Computed properties of MoV2S4Se2 (P-3m1)

MoV2S4Se2 was modelled from TiSn2S4Se2 (P-3m1; itself made from SnS2 by substitution) by replacing Sn by V, then replacing Ti by Mo.

Method
The geometry is from rVV10 (our DFT code, 420 eV cutoff) under symmetry constraints. Values from r2SCAN+rVV10 (our DFT code) and vdW-DF2 (VASP) follow a separate relaxation.

Computing times, on virtual CPUs of a shared AMD EPYC server
Method | k-points | One run
rVV10 (our DFT code) | 10×10×2 | 50 s on 1 CPU
vdW-DF2 (VASP) | 10×10×2 | not given
r2SCAN+rVV10 (our DFT code) | 10×10×2 | 42 s on 1 CPU
PBEsol+DMFT (w2dynamics) | 12×12×2 | not given
One run is the wall time to compute the 9-atom cell from scratch, at fixed geometry with those k-points, plus any analysis of its bands, orbitals and charges, which differs between methods. DMFT's k-points and times are for primitive cells, which can have fewer atoms, and one run covers its bands and all the iterations of its loop.

A machine-learned potential finds that this structure, once disturbed, distorts and gains at least 24 meV per atom. The formation energy's elemental references include the S8 molecule. vdW-DF2 is the second nonlocal van der Waals functional, made for molecules. Bulk MoV2S4Se2 was computed with parallel spins. At its relaxed geometry under rVV10, one antiparallel start ends within 15 meV per magnetic atom, so the true order is left open. The geometry comes from the rVV10 functional, which tends to make lattice constants too large, by up to about 3%.

Properties
Formation energy (eV/atom): rVV10 gives −0.778
Spin moment per atom (μB): rVV10 gives 0.16, r2SCAN+rVV10 gives 0.23, vdW-DF2 gives 0.23
Volume per atom (Å³): rVV10 gives 18.95
Bulk modulus (GPa): rVV10 gives 44

It has no band gap in rVV10, and the states at the Fermi level are mainly V d and S p. The hybrid HSE06 in our DFT code has no result, as its electronic state failed the program's own checks. The hybrid HSE06 in the program VASP has no result, as it failed a test of convergence. Dynamical mean-field theory (PBEsol+DMFT in w2dynamics; U = 3.2 eV and J = 0.53 eV on Mo d; U = 4.9 eV and J = 0.64 eV on V d; a static U of 3 eV on S p and 3 eV on Se p) describes the paramagnet at 600 K. Such results depend on U and J, and some true Mott insulators stay metals. The paramagnet is a Fermi liquid. It has a mass enhancement of 1.5 and no large unscreened d moment.

Stability
At 0 K, rVV10 finds no imaginary vibration at the zone centre.

Structure
The crystal is trigonal (P-3m1). Its primitive cell in POSCAR format:
MoV2S4Se2
1.0
3.3037 0 0
-1.6519 2.8611 0
0 0 18.0431
S Mo Se V
4 1 2 2
Direct
0.3333 0.6667 0.0858
0.6667 0.3333 0.2424
0.3333 0.6667 0.7577
0.6667 0.3333 0.9142
0 0 0
0.3333 0.6667 0.4111
0.6667 0.3333 0.5889
0 0 0.3195
0 0 0.6805